Relaxed structures from a DFT study of Hf on Te's site in TeO2 (P41212)

They can include metastable forms and reference structures, such as a clean host or a free molecule. Learned potentials proposed many of the starting structures, and made any amorphous part.

A periodic cell (HfO32Te15), relaxed in r2SCAN:
48
Lattice="-9.6885 0 0 0 -9.6885 0 -4.8443 -4.8443 7.7035" pbc="T T T"
Te -9.517 -4.748 0.016
Te -4.683 -4.683 0.001
O -3.07 -1.148 0.431
O -7.926 -5.977 0.542
O -3.123 -5.999 0.548
O -8.152 -1.279 0.525
O -8.909 -8.375 1.402
O -4.173 -8.429 1.408
O -4.141 -3.534 1.396
O -9.009 -3.652 1.47
Te -7.446 -2.33 1.905
Te -2.542 -2.269 1.86
Te -7.441 -7.155 1.954
Te -2.593 -7.116 1.977
O -10.781 -10.3 2.172
O -10.959 -5.535 2.437
O -6.173 -10.353 2.455
O -6.089 -5.513 2.566
O -8.542 -11.486 3.341
O -3.619 -11.362 3.281
O -8.543 -6.601 3.379
O -3.703 -6.594 3.411
Te -9.774 -9.833 3.748
Te -5.008 -9.851 3.851
Te -9.836 -4.992 3.851
Te -4.99 -4.93 3.953
O -11.436 -8.545 4.294
O -11.438 -3.689 4.322
O -6.516 -8.458 4.424
O -6.639 -3.692 4.361
O -10.353 -10.926 5.143
O -5.511 -11.012 5.251
O -10.382 -6.111 5.268
O -5.453 -5.928 5.538
Te -11.993 -12.279 5.75
Te -11.96 -7.437 5.729
Te -7.174 -12.288 5.8
Te -7.113 -7.386 5.846
O -8.494 -4.167 6.234
O -13.271 -9.02 6.297
O -8.376 -8.984 6.312
O -13.214 -4.062 6.298
O -6.121 -12.994 7.178
O -10.817 -12.767 7.162
O -10.841 -7.966 7.157
O -5.989 -7.912 7.272
Hf -14.374 -14.377 7.697
Te -9.591 -14.361 7.687

A periodic cell (HfO32Te15, charge +2), relaxed in r2SCAN:
48
Lattice="-9.6885 0 0 0 -9.6885 0 -4.8443 -4.8443 7.7035" pbc="T T T"
Te -9.454 -4.75 0.017
O -7.74 -5.867 0.444
O -3.004 -1.145 0.4
O -8.277 -1.363 0.516
O -3.157 -5.975 0.56
O -8.743 -8.39 0.685
O -4.141 -8.448 1.437
O -4.177 -3.515 1.391
O -9.017 -3.721 1.528
Te -2.621 -2.341 1.833
Te -7.284 -7.018 1.887
Te -7.482 -2.335 1.901
O -10.648 -10.19 2.036
Te -2.629 -7.07 2.008
O -6.211 -10.363 2.451
O -11.144 -5.414 2.517
O -6.121 -5.514 2.612
O -8.718 -6.67 3.032
O -3.603 -11.369 3.275
O -8.578 -11.497 3.351
O -3.793 -6.594 3.435
Te -9.743 -9.817 3.693
Te -5.034 -9.88 3.852
Te -9.873 -5.028 3.85
Te -4.97 -4.898 3.999
O -11.439 -8.638 4.261
O -6.656 -3.738 4.344
O -6.52 -8.449 4.43
O -11.514 -3.873 4.669
O -10.357 -10.964 5.082
O -10.257 -6.3 5.183
O -5.52 -11.057 5.251
Te -11.911 -7.474 5.689
O -5.339 -5.802 5.655
Te -7.179 -12.336 5.799
Te -11.862 -12.125 5.811
Te -7.183 -7.457 5.866
O -8.569 -4.178 6.173
O -13.293 -8.983 6.261
O -8.349 -9.016 6.316
O -13.231 -13.588 7.015
O -10.817 -8.006 7.137
O -6.207 -13.136 7.182
O -10.71 -12.575 7.254
O -5.984 -7.821 7.303
Te -9.6 -14.299 7.684
Te -9.545 -9.548 7.7
Hf -5.084 -5.095 7.697

A periodic cell (HfO32Te15, charge +4), relaxed in r2SCAN:
48
Lattice="-9.6885 0 0 0 -9.6885 0 -4.8443 -4.8443 7.7035" pbc="T T T"
Te -4.688 -9.533 0.032
Te -4.665 -4.657 0.001
O -8.115 -1.282 0.413
O -3.11 -1.171 0.407
O -7.945 -5.977 0.544
O -3.341 -6.053 0.72
O -4.212 -3.468 1.385
O -8.808 -8.468 1.479
O -4.119 -8.517 1.541
O -9.009 -3.659 1.452
Te -7.453 -2.303 1.839
Te -2.596 -2.295 1.855
O -10.705 -10.284 1.963
Te -7.472 -7.119 1.972
Te -2.629 -7.145 2.119
O -6.171 -10.411 2.418
O -10.975 -5.644 2.427
O -6.008 -5.66 2.674
O -8.553 -11.451 3.295
O -3.577 -11.355 3.335
O -8.554 -6.606 3.426
Te -9.757 -9.872 3.592
O -3.573 -6.657 3.723
Te -5.046 -9.888 3.855
Te -9.855 -5.028 3.854
O -11.513 -8.403 3.971
Te -5.04 -4.903 4.102
O -11.437 -3.715 4.28
O -6.507 -8.425 4.377
O -6.618 -3.699 4.405
O -10.516 -10.835 5.027
O -5.57 -11.016 5.291
O -10.475 -6.14 5.28
Te -11.999 -7.467 5.593
Te -11.949 -12.323 5.73
O -5.444 -5.846 5.738
Te -7.147 -12.291 5.866
Te -7.135 -7.442 5.855
O -13.353 -8.984 6.169
O -13.308 -3.951 6.231
O -8.315 -9.052 6.323
O -8.497 -4.169 6.253
O -10.898 -8.176 6.989
O -10.811 -12.796 7.16
O -6.129 -12.953 7.294
O -6.008 -7.955 7.298
Hf -14.431 -14.427 7.702
Te -14.374 -9.545 7.675

A periodic cell (HfO32Te15, charge -2), relaxed in r2SCAN:
48
Lattice="-9.6885 0 0 0 -9.6885 0 -4.8443 -4.8443 7.7035" pbc="T T T"
Te -9.543 -4.751 0.044
Te -4.708 -4.721 0.135
O -3.547 -1.445 0.356
O -3.12 -6.117 0.519
O -8.13 -1.253 0.512
O -7.935 -5.936 0.59
O -1.294 -10.224 1.042
O -8.924 -8.362 1.288
O -4.074 -8.566 1.453
O -9.046 -3.626 1.472
O -4.135 -3.732 1.577
Te -2.361 -1.961 1.802
Te -7.527 -7.238 1.942
Te -7.449 -2.299 1.909
Te -2.55 -7.134 2.001
O -6.22 -10.308 2.445
O -10.991 -5.484 2.462
O -6.15 -5.572 2.708
O -3.609 -11.125 3.178
O -8.658 -6.687 3.347
O -8.55 -11.562 3.362
O -3.693 -6.603 3.395
Te -10.006 -10.052 3.835
Te -4.995 -9.767 3.791
Te -9.795 -5 3.855
Te -4.976 -4.878 3.954
O -6.624 -3.619 4.34
O -11.548 -8.571 4.389
O -11.202 -3.548 4.355
O -6.596 -8.447 4.472
O -5.471 -10.951 5.183
O -10.397 -6.104 5.268
O -10.14 -10.903 5.538
O -5.397 -5.791 5.606
Te -11.904 -12.219 5.791
Te -7.139 -12.189 5.775
Te -11.99 -7.427 5.801
Te -7.23 -7.444 5.911
O -13.068 -4.034 6.173
O -13.3 -8.999 6.339
O -8.469 -4.09 6.29
O -8.362 -8.971 6.455
O -5.985 -12.818 7.079
O -10.865 -7.972 7.21
O -10.857 -12.685 7.315
O -6.005 -7.923 7.27
Hf -14.394 -14.404 7.535
Te -9.617 -14.369 7.68

A periodic cell (HfO32Te15, charge -1, atomic moments summing to 0.7 μB), relaxed in r2SCAN:
48
Lattice="-9.6885 0 0 0 -9.6885 0 -4.8443 -4.8443 7.7035" pbc="T T T"
Te -9.542 -4.737 0.029
Te -4.729 -4.684 0.082
O -3.444 -1.405 0.235
O -3.159 -6.062 0.547
O -8.072 -1.245 0.499
O -7.979 -5.973 0.581
O -1.199 -10.363 1.331
O -4.099 -8.53 1.426
O -8.939 -8.411 1.376
O -9.048 -3.617 1.459
O -4.174 -3.637 1.516
Te -2.447 -2.142 1.678
Te -7.447 -2.301 1.914
Te -7.529 -7.218 1.963
Te -2.584 -7.124 1.997
O -6.134 -10.366 2.431
O -11.016 -5.484 2.47
O -6.151 -5.578 2.682
O -3.434 -11.122 3.161
O -8.554 -11.47 3.346
O -8.654 -6.664 3.369
O -3.72 -6.616 3.415
Te -4.944 -9.83 3.799
Te -9.863 -9.866 3.874
Te -9.839 -4.97 3.855
Te -5.003 -4.91 3.975
O -11.447 -8.503 4.401
O -6.558 -8.509 4.442
O -6.652 -3.671 4.362
O -11.281 -3.544 4.354
O -5.414 -11.038 5.17
O -10.412 -6.045 5.298
O -10.194 -10.846 5.44
O -5.424 -5.846 5.614
Te -11.991 -12.25 5.804
Te -7.134 -12.224 5.786
Te -11.988 -7.388 5.807
Te -7.189 -7.429 5.839
O -13.146 -4.048 6.246
O -13.287 -8.99 6.328
O -8.492 -4.075 6.269
O -8.389 -8.952 6.407
O -6.028 -12.891 7.126
O -10.871 -7.935 7.22
O -6.027 -7.914 7.248
O -10.856 -12.686 7.267
Hf -14.422 -14.433 7.65
Te -9.64 -14.344 7.662

A periodic cell (HfO32Te15, charge +3, atomic moments summing to 0.8 μB), relaxed in r2SCAN:
48
Lattice="-9.6885 0 0 0 -9.6885 0 -4.8443 -4.8443 7.7035" pbc="T T T"
Te -9.448 -4.726 0.02
O -2.851 -1.094 0.423
O -7.826 -5.938 0.455
O -8.836 -8.536 0.622
O -3.137 -5.943 0.57
O -8.381 -1.334 0.557
O -4.155 -8.406 1.423
O -4.183 -3.46 1.374
O -9.003 -3.725 1.543
Te -7.234 -6.955 1.946
Te -2.597 -2.36 1.866
Te -7.5 -2.305 1.905
Te -2.626 -7.052 2.009
O -10.685 -10.255 2.116
O -6.224 -10.345 2.455
O -6.098 -5.461 2.539
O -11.1 -5.434 2.505
O -8.654 -6.654 3.113
O -3.59 -11.36 3.281
O -8.572 -11.499 3.388
O -3.8 -6.563 3.425
Te -9.727 -9.812 3.708
Te -5.035 -9.881 3.854
Te -9.854 -5.01 3.85
Te -4.964 -4.88 3.981
O -11.411 -8.647 4.27
O -6.657 -3.731 4.308
O -6.511 -8.432 4.426
O -11.498 -3.814 4.588
O -5.502 -11.071 5.25
O -10.306 -10.943 5.151
O -10.278 -6.26 5.193
O -5.404 -5.839 5.572
Te -11.894 -7.47 5.687
Te -7.148 -12.354 5.796
Te -11.798 -12.079 5.753
Te -7.204 -7.43 5.832
O -8.571 -4.166 6.159
O -13.255 -8.997 6.279
O -8.295 -9.017 6.333
O -13.376 -13.685 7.075
O -6.175 -13.238 7.14
O -10.788 -7.984 7.127
O -10.779 -12.661 7.243
O -5.938 -7.662 7.282
Te -9.569 -14.296 7.685
Te -9.521 -9.523 7.699
Hf -5.329 -5.342 7.697

A periodic cell (HfO32Te15, charge +4), relaxed in r2SCAN:
48
Lattice="-9.6885 0 0 0 -9.6885 0 -4.8443 -4.8443 7.7035" pbc="T T T"
Te -4.629 -4.501 0.062
O -1.953 -1.051 0.38
Hf -9.808 -9.657 0.606
O -3.148 -5.844 0.551
O -8.271 -1.223 0.633
O -8.012 -6.212 0.783
O -3.887 -3.073 1.065
O -4.154 -8.425 1.315
O -9.059 -3.627 1.371
Te -7.391 -2.374 1.844
Te -2.232 -2.264 1.841
Te -2.575 -7.055 1.873
O -8.85 -8.449 1.969
O -6.098 -10.399 2.108
Te -7.67 -7.045 2.412
O -10.519 -10.385 2.511
O -6.073 -5.928 2.523
O -11.058 -5.509 2.48
O -3.411 -11.04 3.026
O -3.64 -6.76 3.392
Te -4.907 -9.879 3.463
O -8.16 -11.646 3.604
O -8.667 -6.27 3.75
O -6.933 -8.161 3.92
Te -4.963 -5.198 3.954
Te -10.116 -4.791 3.954
Te -9.735 -9.762 4.155
O -6.566 -3.971 4.278
O -11.274 -8.543 4.4
O -11.875 -3.643 4.462
O -5.479 -11.108 4.802
Te -7.082 -12.228 5.366
O -10.44 -11.073 5.371
O -5.421 -6.335 5.37
O -10.649 -5.901 5.378
Te -12.031 -7.454 5.795
Te -7.136 -7.325 5.788
Te -12.077 -12.117 5.868
O -8.564 -3.98 6.11
O -8.559 -9 6.153
O -13.085 -9.22 6.339
O -4.354 -13.666 6.454
O -5.6 -13.016 6.935
O -6.041 -8.348 6.906
O -10.889 -7.808 7.238
O -11.119 -13.029 7.254
Te -9.625 -14.267 7.532
Te -14.34 -9.655 7.668

A periodic cell (HfO32Te15, charge +3, net moment 1 μB), relaxed in HSE06:
48
Lattice="-9.6885 0 0 0 -9.6885 0 -4.8443 -4.8443 7.7035" pbc="T T T"
Te -9.422 -4.725 0.028
O -2.866 -1.099 0.429
O -7.834 -5.936 0.468
O -8.364 -1.345 0.548
O -8.821 -8.544 0.615
O -3.15 -5.936 0.577
O -4.149 -8.399 1.405
O -4.185 -3.465 1.369
O -8.983 -3.724 1.541
Te -2.624 -2.353 1.858
Te -7.506 -2.29 1.907
Te -2.639 -7.038 2.007
Te -7.247 -6.942 1.956
O -10.684 -10.259 2.131
O -6.215 -10.354 2.457
O -11.092 -5.448 2.501
O -6.101 -5.478 2.55
O -8.653 -6.647 3.12
O -3.596 -11.357 3.274
O -8.574 -11.478 3.377
O -3.797 -6.552 3.417
Te -9.742 -9.818 3.711
Te -5.047 -9.892 3.855
Te -9.866 -5.021 3.85
Te -4.971 -4.895 3.98
O -11.399 -8.643 4.278
O -6.635 -3.732 4.319
O -6.509 -8.437 4.433
O -11.491 -3.814 4.58
O -10.321 -10.947 5.141
O -5.51 -11.062 5.249
O -10.29 -6.253 5.195
O -5.408 -5.839 5.557
Te -11.784 -12.093 5.742
Te -11.879 -7.483 5.689
Te -7.134 -12.359 5.796
Te -7.198 -7.455 5.839
O -8.57 -4.145 6.161
O -13.246 -8.99 6.296
O -8.3 -9.019 6.339
O -13.384 -13.671 7.082
O -10.779 -7.997 7.119
O -6.186 -13.22 7.15
O -10.777 -12.671 7.23
O -5.945 -7.674 7.275
Te -9.569 -14.271 7.677
Te -9.518 -9.52 7.7
Hf -5.329 -5.342 7.698

A periodic cell (HfO32Te15, charge +2), relaxed in HSE06:
48
Lattice="-9.6885 0 0 0 -9.6885 0 -4.8443 -4.8443 7.7035" pbc="T T T"
Te -9.436 -4.742 0.02
O -7.743 -5.861 0.447
O -3.032 -1.148 0.399
O -8.266 -1.367 0.521
O -3.171 -5.972 0.567
O -8.729 -8.391 0.68
O -4.131 -8.443 1.425
O -4.177 -3.523 1.386
O -8.996 -3.718 1.522
Te -2.649 -2.33 1.816
Te -7.3 -7 1.887
Te -7.486 -2.321 1.906
Te -2.643 -7.053 2.009
O -10.649 -10.2 2.054
O -6.203 -10.373 2.454
O -11.143 -5.422 2.516
O -6.124 -5.531 2.622
O -8.719 -6.661 3.032
O -8.578 -11.477 3.344
O -3.607 -11.363 3.262
O -3.792 -6.584 3.429
Te -9.758 -9.824 3.7
Te -9.889 -5.045 3.849
Te -5.047 -9.892 3.854
Te -4.976 -4.913 3.991
O -11.429 -8.637 4.266
O -6.515 -8.451 4.443
O -6.634 -3.738 4.355
O -11.505 -3.877 4.668
O -10.375 -10.969 5.071
O -5.528 -11.05 5.249
O -10.265 -6.3 5.183
O -5.348 -5.803 5.637
Te -11.895 -7.487 5.687
Te -7.166 -12.336 5.797
Te -11.843 -12.144 5.809
Te -7.172 -7.486 5.883
O -8.565 -4.156 6.179
O -13.288 -8.973 6.274
O -8.358 -9.015 6.32
O -13.232 -13.574 7.019
O -10.815 -8.018 7.13
O -6.211 -13.124 7.178
O -10.705 -12.58 7.25
O -5.987 -7.847 7.304
Te -9.592 -14.282 7.681
Te -9.538 -9.541 7.7
Hf -5.079 -5.089 7.698

A periodic cell (HfO32Te15), relaxed in HSE06:
48
Lattice="-9.6885 0 0 0 -9.6885 0 -4.8443 -4.8443 7.7035" pbc="T T T"
Te -9.491 -4.727 0.02
Te -4.673 -4.673 0
O -3.086 -1.148 0.434
O -7.936 -5.979 0.547
O -3.134 -5.995 0.549
O -8.153 -1.282 0.526
O -8.905 -8.37 1.403
O -4.165 -8.426 1.405
O -4.136 -3.535 1.391
O -8.993 -3.651 1.473
Te -7.462 -2.317 1.908
Te -2.562 -2.257 1.853
Te -7.457 -7.144 1.957
Te -2.611 -7.098 1.975
O -10.786 -10.31 2.182
O -10.957 -5.548 2.442
O -6.167 -10.367 2.459
O -6.086 -5.523 2.573
O -8.539 -11.471 3.341
O -3.623 -11.352 3.27
O -8.543 -6.589 3.377
O -3.697 -6.579 3.408
Te -9.795 -9.847 3.748
Te -5.017 -9.86 3.853
Te -9.845 -5.002 3.852
Te -5.004 -4.949 3.957
O -11.423 -8.54 4.296
O -11.426 -3.69 4.324
O -6.506 -8.462 4.435
O -6.626 -3.69 4.361
O -10.363 -10.925 5.137
O -5.524 -11.007 5.247
O -10.395 -6.109 5.263
O -5.463 -5.934 5.529
Te -11.983 -12.295 5.746
Te -11.942 -7.455 5.729
Te -7.16 -12.305 5.796
Te -7.101 -7.405 5.854
O -8.492 -4.15 6.232
O -13.268 -9.01 6.3
O -8.376 -8.978 6.316
O -13.207 -4.059 6.296
O -6.124 -12.994 7.177
O -10.82 -12.778 7.156
O -10.838 -7.977 7.154
O -5.989 -7.928 7.271
Hf -14.376 -14.378 7.696
Te -9.57 -14.335 7.683

A periodic cell (HfO32Te15, charge -1, net moment 1 μB), relaxed in HSE06:
48
Lattice="-9.6885 0 0 0 -9.6885 0 -4.8443 -4.8443 7.7035" pbc="T T T"
Te -9.522 -4.725 0.035
Te -4.724 -4.678 0.092
O -3.453 -1.395 0.237
O -8.07 -1.25 0.5
O -3.168 -6.057 0.552
O -7.991 -5.975 0.589
O -1.208 -10.375 1.317
O -4.091 -8.527 1.417
O -8.944 -8.408 1.381
O -9.032 -3.613 1.46
O -4.188 -3.645 1.518
Te -2.464 -2.12 1.67
Te -7.456 -2.284 1.917
Te -7.55 -7.212 1.966
Te -2.602 -7.104 1.997
O -6.121 -10.38 2.43
O -11.01 -5.498 2.475
O -6.148 -5.592 2.687
O -3.422 -11.089 3.144
O -8.545 -11.444 3.342
O -8.655 -6.661 3.372
O -3.712 -6.604 3.415
Te -4.951 -9.838 3.795
Te -9.858 -9.868 3.902
Te -9.851 -4.985 3.86
Te -5.013 -4.925 3.972
O -11.429 -8.499 4.414
O -6.644 -3.672 4.361
O -11.271 -3.549 4.353
O -6.56 -8.525 4.454
O -5.415 -11.041 5.155
O -10.426 -6.044 5.299
O -10.191 -10.843 5.437
O -5.427 -5.851 5.595
Te -11.98 -12.272 5.798
Te -7.128 -12.239 5.781
Te -7.183 -7.456 5.843
Te -11.976 -7.399 5.815
O -13.14 -4.041 6.231
O -13.28 -8.985 6.338
O -8.501 -4.051 6.265
O -8.393 -8.939 6.419
O -6.044 -12.892 7.125
O -10.869 -7.946 7.222
O -6.024 -7.934 7.241
O -10.858 -12.691 7.259
Hf -14.432 -14.44 7.644
Te -9.628 -14.321 7.658

A periodic cell (HfO32Te15, charge -2), relaxed in HSE06:
48
Lattice="-9.6885 0 0 0 -9.6885 0 -4.8443 -4.8443 7.7035" pbc="T T T"
Te -9.526 -4.733 0.049
Te -4.695 -4.711 0.134
O -3.557 -1.441 0.359
O -3.133 -6.116 0.525
O -8.121 -1.254 0.517
O -7.954 -5.941 0.6
O -1.302 -10.226 1.061
O -8.922 -8.363 1.288
O -4.063 -8.561 1.447
O -9.032 -3.628 1.473
O -4.13 -3.735 1.572
Te -2.376 -1.942 1.787
Te -7.545 -7.228 1.945
Te -7.461 -2.286 1.914
Te -2.571 -7.115 2.005
O -6.214 -10.315 2.444
O -10.99 -5.501 2.466
O -6.146 -5.586 2.71
O -3.594 -11.099 3.17
O -8.66 -6.674 3.344
O -8.552 -11.548 3.353
O -3.692 -6.59 3.396
Te -10.031 -10.07 3.834
Te -5.004 -9.778 3.786
Te -9.818 -5.013 3.858
Te -4.989 -4.891 3.951
O -6.608 -3.62 4.338
O -11.543 -8.569 4.396
O -11.197 -3.549 4.362
O -6.586 -8.451 4.481
O -5.484 -10.946 5.172
O -10.411 -6.1 5.267
O -10.153 -10.904 5.536
O -5.399 -5.791 5.593
Te -11.886 -12.229 5.794
Te -7.131 -12.202 5.758
Te -11.976 -7.445 5.802
Te -7.211 -7.47 5.922
O -13.067 -4.027 6.176
O -13.3 -8.991 6.346
O -8.459 -4.082 6.293
O -8.364 -8.964 6.459
O -5.983 -12.812 7.064
O -10.865 -7.986 7.208
O -10.856 -12.699 7.311
O -6.003 -7.943 7.271
Hf -14.394 -14.407 7.532
Te -9.595 -14.351 7.68

A periodic cell (HfO32Te15, charge +4), relaxed in HSE06:
48
Lattice="-9.6885 0 0 0 -9.6885 0 -4.8443 -4.8443 7.7035" pbc="T T T"
Te -4.48 -9.584 0.117
O -8.022 -1.291 0.252
O -3.152 -1.388 0.356
O -7.849 -6.069 0.577
O -3.266 -6.187 0.749
O -4.24 -3.629 1.333
O -8.959 -3.648 1.393
O -10.665 -10.316 1.615
O -3.645 -8.663 1.644
O -8.751 -8.707 1.652
Te -7.423 -2.282 1.742
Te -2.691 -2.475 1.83
Te -7.241 -7.023 2.064
Te -2.848 -7.032 2.328
O -6.117 -10.421 2.404
O -11.067 -5.774 2.524
O -6.335 -5.385 2.753
Te -9.628 -9.671 3.044
O -8.569 -11.281 3.112
O -3.652 -11.474 3.25
O -8.608 -6.769 3.364
O -4.066 -6.517 3.584
O -11.711 -8.117 3.733
Te -5.018 -9.963 3.86
Te -9.765 -5.222 3.864
Te -5.147 -4.701 4.058
O -6.557 -8.555 4.376
O -11.303 -3.747 4.416
O -6.729 -3.556 4.436
O -5.543 -11.017 5.325
O -10.314 -6.221 5.333
O -11.257 -10.725 5.436
Te -12.064 -7.387 5.708
O -5.367 -5.594 5.735
Te -11.64 -12.414 5.893
Te -7.214 -7.647 5.86
Te -7.129 -12.205 5.964
O -13.301 -8.904 6.203
O -8.425 -9.161 6.268
O -8.351 -4.205 6.346
O -13.207 -13.21 6.398
O -10.872 -8.091 6.996
O -6.056 -8.133 7.243
O -6.042 -12.882 7.316
O -10.57 -12.718 7.352
Hf -4.744 -14.424 7.542
Te -9.677 -9.571 7.613
Te -14.29 -9.595 7.669

A periodic cell (HfO32Te15, charge +4), relaxed in HSE06:
48
Lattice="-9.6885 0 0 0 -9.6885 0 -4.8443 -4.8443 7.7035" pbc="T T T"
Te -4.614 -4.482 0.059
O -1.939 -1.055 0.38
Hf -9.796 -9.637 0.619
O -3.166 -5.841 0.562
O -8.272 -1.234 0.644
O -7.986 -6.21 0.82
O -3.863 -3.066 1.055
O -4.136 -8.422 1.285
O -9.062 -3.624 1.375
Te -7.401 -2.386 1.849
Te -2.234 -2.242 1.834
Te -2.596 -7.045 1.871
O -8.814 -8.438 1.984
O -6.09 -10.434 2.094
Te -7.69 -7.016 2.449
O -10.519 -10.382 2.529
O -6.079 -5.957 2.548
O -11.08 -5.509 2.486
O -3.408 -11.014 3.005
Te -4.923 -9.901 3.442
O -3.648 -6.771 3.388
O -8.144 -11.662 3.598
O -8.687 -6.233 3.754
O -6.949 -8.133 3.922
Te -4.963 -5.222 3.956
Te -10.166 -4.786 3.955
Te -9.749 -9.774 4.16
O -6.554 -3.989 4.281
O -11.258 -8.544 4.418
O -11.901 -3.629 4.466
O -5.478 -11.121 4.775
Te -7.064 -12.246 5.351
O -10.462 -11.068 5.368
O -5.421 -6.35 5.365
O -10.683 -5.893 5.371
Te -12.019 -7.466 5.805
Te -7.118 -7.341 5.79
Te -12.077 -12.116 5.872
O -8.568 -3.959 6.097
O -8.556 -8.998 6.157
O -13.076 -9.219 6.362
O -4.356 -13.655 6.458
O -5.588 -13.015 6.917
O -6.039 -8.382 6.885
O -11.113 -13.038 7.225
O -10.881 -7.814 7.233
Te -9.614 -14.246 7.512
Te -14.325 -9.65 7.68

A periodic cell (HfO32Te15, charge +3, net moment 1 μB), relaxed in DD-RSH-CAM:
48
Lattice="-9.6885 0 0 0 -9.6885 0 -4.8443 -4.8443 7.7035" pbc="T T T"
Te -9.388 -4.72 0.036
O -2.849 -1.083 0.447
O -7.846 -5.921 0.512
O -8.835 -8.548 0.598
O -3.164 -5.886 0.625
O -8.375 -1.338 0.563
O -4.183 -3.431 1.334
O -4.136 -8.357 1.362
O -8.975 -3.709 1.522
Te -2.653 -2.337 1.848
Te -7.528 -2.277 1.902
Te -2.665 -7.003 2.013
Te -7.269 -6.924 1.978
O -10.675 -10.261 2.127
O -6.247 -10.366 2.487
O -11.102 -5.463 2.525
O -6.139 -5.503 2.61
O -8.671 -6.626 3.111
O -3.631 -11.338 3.233
O -8.59 -11.476 3.349
O -3.823 -6.522 3.396
Te -9.748 -9.84 3.694
Te -9.885 -5.041 3.85
Te -5.075 -9.919 3.855
Te -4.992 -4.901 3.994
O -11.369 -8.669 4.299
O -6.632 -3.748 4.348
O -6.487 -8.469 4.476
O -11.468 -3.833 4.588
O -10.348 -10.985 5.08
O -5.525 -11.092 5.221
O -10.305 -6.264 5.17
O -5.408 -5.829 5.56
Te -11.765 -12.116 5.72
Te -11.845 -7.509 5.682
Te -7.121 -12.383 5.801
Te -7.182 -7.48 5.849
O -8.554 -4.14 6.18
O -13.204 -8.978 6.34
O -8.265 -9.013 6.375
O -13.387 -13.686 7.098
O -6.179 -13.235 7.135
O -10.73 -8.011 7.071
O -10.76 -12.684 7.185
O -5.931 -7.648 7.259
Te -9.563 -14.24 7.67
Te -9.491 -9.493 7.699
Hf -5.321 -5.335 7.697

A periodic cell (HfO32Te15, charge +2), relaxed in DD-RSH-CAM:
48
Lattice="-9.6885 0 0 0 -9.6885 0 -4.8443 -4.8443 7.7035" pbc="T T T"
Te -9.397 -4.736 0.03
O -3.064 -1.144 0.43
O -7.736 -5.829 0.505
O -8.25 -1.34 0.526
O -3.193 -5.924 0.614
O -8.71 -8.366 0.666
O -4.124 -8.4 1.385
O -4.192 -3.506 1.359
O -8.993 -3.684 1.494
Te -2.704 -2.326 1.816
Te -7.315 -6.975 1.916
Te -7.506 -2.303 1.897
O -10.629 -10.18 2.032
Te -2.671 -7.024 2.013
O -6.228 -10.39 2.48
O -11.164 -5.435 2.545
O -6.175 -5.573 2.717
O -8.75 -6.638 3.008
O -3.66 -11.362 3.236
O -8.591 -11.465 3.308
O -3.819 -6.562 3.409
Te -9.772 -9.844 3.67
Te -9.909 -5.065 3.849
Te -5.075 -9.92 3.853
Te -4.997 -4.926 4.021
O -11.407 -8.663 4.287
O -6.621 -3.75 4.391
O -6.512 -8.502 4.47
O -11.48 -3.908 4.691
O -10.418 -11.02 4.975
O -5.546 -11.074 5.225
O -10.276 -6.322 5.152
Te -11.865 -7.514 5.684
O -5.329 -5.785 5.659
Te -7.148 -12.358 5.807
Te -11.818 -12.159 5.781
Te -7.167 -7.539 5.883
O -8.531 -4.154 6.207
O -13.245 -8.966 6.315
O -8.342 -9.028 6.347
O -13.206 -13.557 7.031
O -10.766 -8.039 7.083
O -6.183 -13.109 7.173
O -10.672 -12.573 7.192
O -5.984 -7.878 7.273
Te -9.586 -14.242 7.672
Te -9.528 -9.53 7.7
Hf -5.033 -5.045 7.698

A periodic cell (HfO32Te15), relaxed in DD-RSH-CAM:
48
Lattice="-9.6885 0 0 0 -9.6885 0 -4.8443 -4.8443 7.7035" pbc="T T T"
Te -9.472 -4.715 0.022
Te -4.648 -4.647 0
O -3.089 -1.118 0.464
O -7.95 -5.954 0.58
O -3.148 -5.961 0.585
O -8.165 -1.264 0.557
O -4.154 -8.395 1.369
O -8.913 -8.335 1.393
O -8.983 -3.629 1.445
O -4.126 -3.502 1.361
Te -7.483 -2.302 1.915
Te -2.589 -2.231 1.857
Te -7.49 -7.127 1.958
Te -2.628 -7.072 1.976
O -10.804 -10.314 2.213
O -6.193 -10.382 2.486
O -10.981 -5.556 2.467
O -6.112 -5.542 2.604
O -3.651 -11.339 3.247
O -8.563 -11.464 3.318
O -8.569 -6.576 3.354
O -3.716 -6.566 3.382
Te -9.814 -9.864 3.751
Te -5.046 -9.889 3.852
Te -9.871 -5.028 3.851
Te -5.021 -4.968 3.953
O -11.41 -8.559 4.323
O -11.413 -3.716 4.347
O -6.619 -3.715 4.385
O -6.493 -8.49 4.459
O -10.382 -10.952 5.106
O -5.539 -11.033 5.221
O -10.403 -6.133 5.237
O -5.466 -5.951 5.498
Te -11.964 -12.329 5.745
Te -11.917 -7.471 5.729
Te -7.147 -12.325 5.789
Te -7.075 -7.432 5.851
O -13.237 -8.999 6.336
O -8.344 -8.968 6.345
O -13.172 -4.067 6.305
O -8.471 -4.14 6.26
O -6.105 -13.007 7.145
O -10.795 -12.791 7.124
O -10.804 -7.991 7.118
O -5.959 -7.931 7.241
Hf -14.347 -14.35 7.696
Te -9.558 -14.317 7.682
